Relaxed structures: MgSeO4

In MgSeO4, every Se atom was replaced by S or Te. Each began in the structure of MgSeO4, and the atoms and the lattice relaxed within its symmetry.

MgSeO4 (I-4), relaxed in PBEsol (Quantum ESPRESSO):
{"group": "I-4", "cell": {"a": 5.37, "c": 7.674}, "sites": [["Mg", "2a", 0, 0, 0], ["O", "8g", 0.131, 0.2832, 0.8703], ["Se", "2d", 0, 0.5, 0.75]]}

MgSeO4 (I-4), relaxed in MS0 (VASP):
{"group": "I-4", "cell": {"a": 5.369, "c": 7.717}, "sites": [["Mg", "2a", 0, 0, 0], ["O", "8g", 0.1305, 0.2809, 0.8705], ["Se", "2d", 0, 0.5, 0.75]]}

MgSeO4 (I-4), relaxed in revTPSS (VASP):
{"group": "I-4", "cell": {"a": 5.424, "c": 7.787}, "sites": [["Mg", "2a", 0, 0, 0], ["O", "8g", 0.1277, 0.2816, 0.8698], ["Se", "2d", 0, 0.5, 0.75]]}

MgSeO4 (I-4), relaxed in HSEsol (VASP):
{"group": "I-4", "cell": {"a": 5.397, "c": 7.775}, "sites": [["Mg", "2a", 0, 0, 0], ["O", "8g", 0.1156, 0.2804, 0.8684], ["Se", "2d", 0, 0.5, 0.75]]}

MgSO4 (I-4), relaxed in MS0 (VASP):
{"group": "I-4", "cell": {"a": 5.216, "c": 7.611}, "sites": [["Mg", "2a", 0, 0, 0], ["O", "8g", 0.0979, 0.2911, 0.8602], ["S", "2d", 0, 0.5, 0.75]]}

MgSO4 (I-4), relaxed in revTPSS (VASP):
{"group": "I-4", "cell": {"a": 5.251, "c": 7.666}, "sites": [["Mg", "2a", 0, 0, 0], ["O", "8g", 0.1014, 0.2919, 0.8602], ["S", "2d", 0, 0.5, 0.75]]}

MgSO4 (I-4), relaxed in HSEsol (VASP):
{"group": "I-4", "cell": {"a": 5.246, "c": 7.618}, "sites": [["Mg", "2a", 0, 0, 0], ["O", "8g", 0.0873, 0.2903, 0.8594], ["S", "2d", 0, 0.5, 0.75]]}

MgSO4 (I-4), relaxed in WC (SIESTA):
{"group": "I-4", "cell": {"a": 4.925, "c": 7.382}, "sites": [["Mg", "2a", 0, 0, 0], ["O", "8g", 0.1574, 0.3038, 0.8646], ["S", "2d", 0, 0.5, 0.75]]}

MgTeO4 (I-4), relaxed in PBEsol (Quantum ESPRESSO):
{"group": "I-4", "cell": {"a": 5.697, "c": 8.025}, "sites": [["Mg", "2a", 0, 0, 0], ["O", "8g", 0.1268, 0.2653, 0.8768], ["Te", "2d", 0, 0.5, 0.75]]}

MgTeO4 (I-4), relaxed in r2SCAN (VASP):
{"group": "I-4", "cell": {"a": 5.668, "c": 8.123}, "sites": [["Mg", "2a", 0, 0, 0], ["O", "8g", 0.1199, 0.2645, 0.875], ["Te", "2d", 0, 0.5, 0.75]]}

MgTeO4 (I-4), relaxed in MS0 (VASP):
{"group": "I-4", "cell": {"a": 5.68, "c": 8.107}, "sites": [["Mg", "2a", 0, 0, 0], ["O", "8g", 0.1229, 0.2637, 0.8757], ["Te", "2d", 0, 0.5, 0.75]]}

MgTeO4 (I-4), relaxed in revTPSS (VASP):
{"group": "I-4", "cell": {"a": 5.736, "c": 8.187}, "sites": [["Mg", "2a", 0, 0, 0], ["O", "8g", 0.1198, 0.2645, 0.8751], ["Te", "2d", 0, 0.5, 0.75]]}

MgTeO4 (I-4), relaxed in HSEsol (VASP):
{"group": "I-4", "cell": {"a": 5.711, "c": 8.188}, "sites": [["Mg", "2a", 0, 0, 0], ["O", "8g", 0.1056, 0.2641, 0.8735], ["Te", "2d", 0, 0.5, 0.75]]}

MgTeO4 (I-4), held on the lattice of MgSeO4, relaxed in HSE06 (VASP):
{"group": "I-4", "cell": {"a": 5.427, "c": 7.839}, "sites": [["Mg", "2a", 0, 0, 0], ["O", "8g", 0.1493, 0.2679, 0.8767], ["Te", "2d", 0, 0.5, 0.75]]}

MgTeO4 (I-4), held on the lattice of MgSeO4, relaxed in PBEsol (Quantum ESPRESSO):
{"group": "I-4", "cell": {"a": 5.37, "c": 7.673}, "sites": [["Mg", "2a", 0, 0, 0], ["O", "8g", 0.168, 0.2684, 0.8795], ["Te", "2d", 0, 0.5, 0.75]]}

MgTeO4 (I-4), held on the lattice of MgSeO4, relaxed in r2SCAN (VASP):
{"group": "I-4", "cell": {"a": 5.353, "c": 7.726}, "sites": [["Mg", "2a", 0, 0, 0], ["O", "8g", 0.1628, 0.2682, 0.8783], ["Te", "2d", 0, 0.5, 0.75]]}

MgTeO4 (I-4), held on the lattice of MgSeO4, relaxed in MS0 (VASP):
{"group": "I-4", "cell": {"a": 5.369, "c": 7.716}, "sites": [["Mg", "2a", 0, 0, 0], ["O", "8g", 0.1645, 0.2669, 0.8789], ["Te", "2d", 0, 0.5, 0.75]]}

MgTeO4 (I-4), held on the lattice of MgSeO4, relaxed in revTPSS (VASP):
{"group": "I-4", "cell": {"a": 5.423, "c": 7.796}, "sites": [["Mg", "2a", 0, 0, 0], ["O", "8g", 0.1614, 0.2678, 0.8782], ["Te", "2d", 0, 0.5, 0.75]]}

MgTeO4 (I-4), held on the lattice of MgSeO4, relaxed in HSEsol (VASP):
{"group": "I-4", "cell": {"a": 5.395, "c": 7.77}, "sites": [["Mg", "2a", 0, 0, 0], ["O", "8g", 0.1515, 0.2682, 0.8773], ["Te", "2d", 0, 0.5, 0.75]]}
